Relaxed structures: Pd2Al3

The amount of Ge in Pd2Al3 was varied, by putting it in place of one Pd atom in cells of 70, 45 and 30 atoms. In each cell the atoms and the lattice relaxed.

Pd2Al3 (P-3m1), relaxed in r2SCAN+D3(BJ)-ATM:
{"group": "P-3m1", "cell": {"a": 4.2, "c": 5.152}, "sites": [["Al", "1a", 0, 0, 0], ["Al", "2d", "1/3", "2/3", 0.6452], ["Pd", "2d", "1/3", "2/3", 0.1571]]}

Ge substituting for Pd in Pd2Al3 (P-3m1), 3.57% Ge, relaxed in r2SCAN:
{"group": "P3", "cell": {"a": 11.175, "c": 10.334}, "sites": [["Al", "1a", 0, 0, 0.3296], ["Al", "1a", 0, 0, 0.8157], ["Al", "1b", "1/3", "2/3", 0.0028], ["Al", "1b", "1/3", "2/3", 0.5027], ["Al", "1c", "2/3", "1/3", 0.1773], ["Al", "1c", "2/3", "1/3", 0.6766], ["Al", "3d", 0.0478, 0.2392, 0.5019], ["Al", "3d", 0.0492, 0.2478, 0.9886], ["Al", "3d", 0.0944, 0.4761, 0.6766], ["Al", "3d", 0.0953, 0.4769, 0.1773], ["Al", "3d", 0.1448, 0.7157, 0.8222], ["Al", "3d", 0.147, 0.7152, 0.3242], ["Al", "3d", 0.239, 0.191, 0.6777], ["Al", "3d", 0.2555, 0.2042, 0.1808], ["Al", "3d", 0.4304, 0.1434, 0.8228], ["Al", "3d", 0.4311, 0.1412, 0.3242], ["Al", "3d", 0.4758, 0.3804, 0.4995], ["Al", "3d", 0.4763, 0.3802, 0.9985], ["Ge", "1a", 0, 0, 0.0813], ["Pd", "1a", 0, 0, 0.578], ["Pd", "1c", "2/3", "1/3", 0.4223], ["Pd", "1c", "2/3", "1/3", 0.921], ["Pd", "3d", 0.0952, 0.4769, 0.4221], ["Pd", "3d", 0.0957, 0.4811, 0.9203], ["Pd", "3d", 0.1418, 0.7146, 0.579], ["Pd", "3d", 0.1424, 0.7155, 0.0788], ["Pd", "3d", 0.2314, 0.1853, 0.9254], ["Pd", "3d", 0.2362, 0.1889, 0.4195], ["Pd", "3d", 0.4277, 0.1424, 0.0788], ["Pd", "3d", 0.4278, 0.1432, 0.5794]]}

Ge substituting for Pd in Pd2Al3 (P-3m1), 3.57% Ge, relaxed in PBEsol:
{"group": "P3", "cell": {"a": 11.147, "c": 10.309}, "sites": [["Al", "1a", 0, 0, 0.0031], ["Al", "1a", 0, 0, 0.503], ["Al", "1b", "1/3", "2/3", 0.1774], ["Al", "1b", "1/3", "2/3", 0.6768], ["Al", "1c", "2/3", "1/3", 0.329], ["Al", "1c", "2/3", "1/3", 0.8154], ["Al", "3d", 0.0484, 0.2389, 0.6769], ["Al", "3d", 0.0485, 0.2381, 0.1775], ["Al", "3d", 0.0971, 0.4768, 0.8226], ["Al", "3d", 0.0979, 0.4745, 0.324], ["Al", "3d", 0.1425, 0.7137, 0.4994], ["Al", "3d", 0.1429, 0.7135, 0.9981], ["Al", "3d", 0.2346, 0.1861, 0.324], ["Al", "3d", 0.2375, 0.1885, 0.822], ["Al", "3d", 0.4191, 0.1349, 0.9886], ["Al", "3d", 0.4275, 0.142, 0.5021], ["Al", "3d", 0.4625, 0.3847, 0.1811], ["Al", "3d", 0.4755, 0.3814, 0.6781], ["Ge", "1c", "2/3", "1/3", 0.0805], ["Pd", "1b", "1/3", "2/3", 0.4229], ["Pd", "1b", "1/3", "2/3", 0.9216], ["Pd", "1c", "2/3", "1/3", 0.5773], ["Pd", "3d", 0.0484, 0.2381, 0.4227], ["Pd", "3d", 0.0521, 0.2376, 0.9209], ["Pd", "3d", 0.0945, 0.4756, 0.0781], ["Pd", "3d", 0.0945, 0.4765, 0.5787], ["Pd", "3d", 0.2395, 0.1916, 0.5784], ["Pd", "3d", 0.2397, 0.1908, 0.0782], ["Pd", "3d", 0.4777, 0.3807, 0.4203], ["Pd", "3d", 0.4811, 0.3795, 0.9261]]}

Ge substituting for Pd in Pd2Al3 (P-3m1), 3.57% Ge, relaxed in r2SCAN+D3(BJ)-ATM:
{"group": "P3", "cell": {"a": 11.136, "c": 10.303}, "sites": [["Al", "1a", 0, 0, 0.1774], ["Al", "1a", 0, 0, 0.6768], ["Al", "1b", "1/3", "2/3", 0.3292], ["Al", "1b", "1/3", "2/3", 0.8157], ["Al", "1c", "2/3", "1/3", 0.0029], ["Al", "1c", "2/3", "1/3", 0.5027], ["Al", "3d", 0.0435, 0.2356, 0.3241], ["Al", "3d", 0.0463, 0.2363, 0.8227], ["Al", "3d", 0.0858, 0.4683, 0.9887], ["Al", "3d", 0.0941, 0.4753, 0.502], ["Al", "3d", 0.1296, 0.7179, 0.1808], ["Al", "3d", 0.1423, 0.7147, 0.6778], ["Al", "3d", 0.2372, 0.1903, 0.9986], ["Al", "3d", 0.2379, 0.1908, 0.4995], ["Al", "3d", 0.4278, 0.1428, 0.6767], ["Al", "3d", 0.4287, 0.1436, 0.1774], ["Al", "3d", 0.4782, 0.3824, 0.8221], ["Al", "3d", 0.4803, 0.3818, 0.324], ["Ge", "1b", "1/3", "2/3", 0.0814], ["Pd", "1a", 0, 0, 0.4222], ["Pd", "1a", 0, 0, 0.921], ["Pd", "1b", "1/3", "2/3", 0.578], ["Pd", "3d", 0.048, 0.239, 0.0788], ["Pd", "3d", 0.0487, 0.2388, 0.5794], ["Pd", "3d", 0.1444, 0.714, 0.4194], ["Pd", "3d", 0.1479, 0.7128, 0.9253], ["Pd", "3d", 0.4285, 0.1436, 0.422], ["Pd", "3d", 0.429, 0.1477, 0.9202], ["Pd", "3d", 0.4751, 0.3813, 0.5791], ["Pd", "3d", 0.4757, 0.3822, 0.0789]]}

Ge substituting for Pd in Pd2Al3 (P-3m1), 3.57% Ge, relaxed in HSE06:
{"group": "P3", "cell": {"a": 11.176, "c": 10.325}, "sites": [["Al", "1a", 0, 0, 0.0033], ["Al", "1a", 0, 0, 0.5035], ["Al", "1b", "1/3", "2/3", 0.1776], ["Al", "1b", "1/3", "2/3", 0.6768], ["Al", "1c", "2/3", "1/3", 0.3282], ["Al", "1c", "2/3", "1/3", 0.8137], ["Al", "3d", 0.0484, 0.2392, 0.6769], ["Al", "3d", 0.0487, 0.2381, 0.1777], ["Al", "3d", 0.0972, 0.4769, 0.8226], ["Al", "3d", 0.098, 0.4744, 0.3241], ["Al", "3d", 0.1424, 0.7136, 0.4993], ["Al", "3d", 0.1427, 0.7132, 0.9979], ["Al", "3d", 0.2345, 0.1857, 0.3242], ["Al", "3d", 0.2376, 0.1885, 0.822], ["Al", "3d", 0.4177, 0.1337, 0.9884], ["Al", "3d", 0.4274, 0.1419, 0.5019], ["Al", "3d", 0.4616, 0.3849, 0.1813], ["Al", "3d", 0.4755, 0.3814, 0.6782], ["Ge", "1c", "2/3", "1/3", 0.0782], ["Pd", "1b", "1/3", "2/3", 0.4233], ["Pd", "1b", "1/3", "2/3", 0.9216], ["Pd", "1c", "2/3", "1/3", 0.5766], ["Pd", "3d", 0.0486, 0.2382, 0.4231], ["Pd", "3d", 0.0524, 0.2376, 0.921], ["Pd", "3d", 0.0943, 0.4766, 0.5787], ["Pd", "3d", 0.0947, 0.4758, 0.078], ["Pd", "3d", 0.2397, 0.1917, 0.5784], ["Pd", "3d", 0.2398, 0.1909, 0.0781], ["Pd", "3d", 0.4781, 0.3806, 0.4199], ["Pd", "3d", 0.4828, 0.3791, 0.9275]]}

Ge substituting for Pd in Pd2Al3 (P-3m1), 5.56% Ge, relaxed in r2SCAN:
{"group": "R3m", "cell": {"a": 12.698, "c": 15.471}, "sites": [["Al", "3a", 0, 0, 0.2287], ["Al", "3a", 0, 0, 0.559], ["Al", "3a", 0, 0, 0.9015], ["Al", "9b", 0.0958, 0.5479, 0.3243], ["Al", "9b", 0.1105, 0.221, 0.3264], ["Al", "9b", 0.111, 0.5555, 0.6593], ["Al", "9b", 0.2174, 0.4348, 0.4527], ["Al", "9b", 0.2215, 0.1108, 0.1119], ["Al", "9b", 0.2216, 0.4433, 0.1085], ["Al", "18c", 0.0008, 0.3301, 0.2283], ["Ge", "3a", 0, 0, 0.7249], ["Pd", "3a", 0, 0, 0.0603], ["Pd", "3a", 0, 0, 0.3901], ["Pd", "9b", 0.108, 0.2161, 0.8273], ["Pd", "9b", 0.1084, 0.2169, 0.4983], ["Pd", "9b", 0.1107, 0.5554, 0.8299], ["Pd", "18c", 0.0008, 0.3341, 0.3916]]}

Ge substituting for Pd in Pd2Al3 (P-3m1), 5.56% Ge, relaxed in PBEsol:
{"group": "R3m", "cell": {"a": 12.67, "c": 15.428}, "sites": [["Al", "3a", 0, 0, 0.2289], ["Al", "3a", 0, 0, 0.5594], ["Al", "3a", 0, 0, 0.9017], ["Al", "9b", 0.0957, 0.5478, 0.3241], ["Al", "9b", 0.1105, 0.221, 0.3263], ["Al", "9b", 0.1109, 0.5554, 0.6591], ["Al", "9b", 0.2175, 0.435, 0.4527], ["Al", "9b", 0.2215, 0.1108, 0.1121], ["Al", "9b", 0.2217, 0.4433, 0.1084], ["Al", "18c", 0.0007, 0.3298, 0.2285], ["Ge", "3a", 0, 0, 0.7255], ["Pd", "3a", 0, 0, 0.0608], ["Pd", "3a", 0, 0, 0.3905], ["Pd", "9b", 0.1082, 0.2164, 0.8268], ["Pd", "9b", 0.1084, 0.2168, 0.4978], ["Pd", "9b", 0.1107, 0.5554, 0.8293], ["Pd", "18c", 0.0008, 0.334, 0.3921]]}

Ge substituting for Pd in Pd2Al3 (P-3m1), 5.56% Ge, relaxed in r2SCAN+D3(BJ)-ATM:
{"group": "R3m", "cell": {"a": 12.651, "c": 15.431}, "sites": [["Al", "3a", 0, 0, 0.2288], ["Al", "3a", 0, 0, 0.5592], ["Al", "3a", 0, 0, 0.9015], ["Al", "9b", 0.0964, 0.5482, 0.3243], ["Al", "9b", 0.1105, 0.2211, 0.3263], ["Al", "9b", 0.111, 0.5555, 0.6592], ["Al", "9b", 0.2175, 0.435, 0.4526], ["Al", "9b", 0.2216, 0.1108, 0.112], ["Al", "9b", 0.2216, 0.4433, 0.1084], ["Al", "18c", 0.0009, 0.3301, 0.2284], ["Ge", "3a", 0, 0, 0.7248], ["Pd", "3a", 0, 0, 0.0602], ["Pd", "3a", 0, 0, 0.39], ["Pd", "9b", 0.1081, 0.2163, 0.8275], ["Pd", "9b", 0.1084, 0.2169, 0.4984], ["Pd", "9b", 0.1107, 0.5553, 0.8299], ["Pd", "18c", 0.0009, 0.3342, 0.3916]]}

Ge substituting for Pd in Pd2Al3 (P-3m1), 5.56% Ge, relaxed in HSE06:
{"group": "R3m", "cell": {"a": 12.702, "c": 15.452}, "sites": [["Al", "3a", 0, 0, 0.2289], ["Al", "3a", 0, 0, 0.56], ["Al", "3a", 0, 0, 0.9026], ["Al", "9b", 0.0949, 0.5474, 0.324], ["Al", "9b", 0.1102, 0.2205, 0.3262], ["Al", "9b", 0.1107, 0.5553, 0.6588], ["Al", "9b", 0.2168, 0.4336, 0.4529], ["Al", "9b", 0.2215, 0.1108, 0.112], ["Al", "9b", 0.2215, 0.4431, 0.1085], ["Al", "18c", 0.0007, 0.3294, 0.2284], ["Ge", "3a", 0, 0, 0.727], ["Pd", "3a", 0, 0, 0.0611], ["Pd", "3a", 0, 0, 0.3907], ["Pd", "9b", 0.1073, 0.2145, 0.8259], ["Pd", "9b", 0.1081, 0.2162, 0.4979], ["Pd", "9b", 0.1108, 0.5554, 0.8293], ["Pd", "18c", 0.0006, 0.3339, 0.3921]]}

Ge substituting for Pd in Pd2Al3 (P-3m1), 8.33% Ge, relaxed in r2SCAN:
{"group": "P31m", "cell": {"a": 7.352, "c": 10.288}, "sites": [["Al", "1a", 0, 0, 0.3293], ["Al", "1a", 0, 0, 0.8146], ["Al", "2b", "1/3", "2/3", 0.3266], ["Al", "2b", "1/3", "2/3", 0.8235], ["Al", "3c", 0, 0.3329, 0.6771], ["Al", "3c", 0, 0.3552, 0.1799], ["Al", "3c", 0, 0.6528, 0.9886], ["Al", "3c", 0, 0.6647, 0.5021], ["Ge", "1a", 0, 0, 0.0823], ["Pd", "1a", 0, 0, 0.5769], ["Pd", "2b", "1/3", "2/3", 0.0791], ["Pd", "2b", "1/3", "2/3", 0.5801], ["Pd", "3c", 0, 0.3196, 0.9244], ["Pd", "3c", 0, 0.3309, 0.4206]]}

Ge substituting for Pd in Pd2Al3 (P-3m1), 8.33% Ge, relaxed in PBEsol:
{"group": "P31m", "cell": {"a": 7.334, "c": 10.266}, "sites": [["Al", "1a", 0, 0, 0.3286], ["Al", "1a", 0, 0, 0.814], ["Al", "2b", "1/3", "2/3", 0.3265], ["Al", "2b", "1/3", "2/3", 0.8232], ["Al", "3c", 0, 0.3332, 0.6775], ["Al", "3c", 0, 0.3554, 0.1804], ["Al", "3c", 0, 0.6526, 0.988], ["Al", "3c", 0, 0.6648, 0.5022], ["Ge", "1a", 0, 0, 0.0811], ["Pd", "1a", 0, 0, 0.5761], ["Pd", "2b", "1/3", "2/3", 0.0784], ["Pd", "2b", "1/3", "2/3", 0.5796], ["Pd", "3c", 0, 0.3193, 0.9254], ["Pd", "3c", 0, 0.3311, 0.4215]]}

Ge substituting for Pd in Pd2Al3 (P-3m1), 8.33% Ge, relaxed in r2SCAN+D3(BJ)-ATM:
{"group": "P31m", "cell": {"a": 7.326, "c": 10.256}, "sites": [["Al", "1a", 0, 0, 0.3289], ["Al", "1a", 0, 0, 0.8146], ["Al", "2b", "1/3", "2/3", 0.3264], ["Al", "2b", "1/3", "2/3", 0.8235], ["Al", "3c", 0, 0.333, 0.6772], ["Al", "3c", 0, 0.3544, 0.1798], ["Al", "3c", 0, 0.653, 0.9889], ["Al", "3c", 0, 0.6647, 0.5021], ["Ge", "1a", 0, 0, 0.0824], ["Pd", "1a", 0, 0, 0.5769], ["Pd", "2b", "1/3", "2/3", 0.0793], ["Pd", "2b", "1/3", "2/3", 0.5801], ["Pd", "3c", 0, 0.3199, 0.9242], ["Pd", "3c", 0, 0.3309, 0.4206]]}

Ge substituting for Pd in Pd2Al3 (P-3m1), 8.33% Ge, relaxed in HISS:
{"group": "P31m", "cell": {"a": 7.343, "c": 10.244}, "sites": [["Al", "1a", 0, 0, 0.3275], ["Al", "1a", 0, 0, 0.8124], ["Al", "2b", "1/3", "2/3", 0.3267], ["Al", "2b", "1/3", "2/3", 0.8235], ["Al", "3c", 0, 0.3328, 0.6776], ["Al", "3c", 0, 0.3549, 0.1804], ["Al", "3c", 0, 0.6501, 0.9883], ["Al", "3c", 0, 0.6644, 0.5021], ["Ge", "1a", 0, 0, 0.0786], ["Pd", "1a", 0, 0, 0.575], ["Pd", "2b", "1/3", "2/3", 0.0779], ["Pd", "2b", "1/3", "2/3", 0.5795], ["Pd", "3c", 0, 0.3162, 0.9271], ["Pd", "3c", 0, 0.3305, 0.4216]]}

Ge substituting for Pd in Pd2Al3 (P-3m1), 8.33% Ge, relaxed in HSE06:
{"group": "P31m", "cell": {"a": 7.356, "c": 10.271}, "sites": [["Al", "1a", 0, 0, 0.328], ["Al", "1a", 0, 0, 0.8127], ["Al", "2b", "1/3", "2/3", 0.3267], ["Al", "2b", "1/3", "2/3", 0.8234], ["Al", "3c", 0, 0.333, 0.6776], ["Al", "3c", 0, 0.3555, 0.1805], ["Al", "3c", 0, 0.6506, 0.9879], ["Al", "3c", 0, 0.6645, 0.5022], ["Ge", "1a", 0, 0, 0.0795], ["Pd", "1a", 0, 0, 0.5754], ["Pd", "2b", "1/3", "2/3", 0.0783], ["Pd", "2b", "1/3", "2/3", 0.5796], ["Pd", "3c", 0, 0.3169, 0.9264], ["Pd", "3c", 0, 0.3307, 0.4215]]}
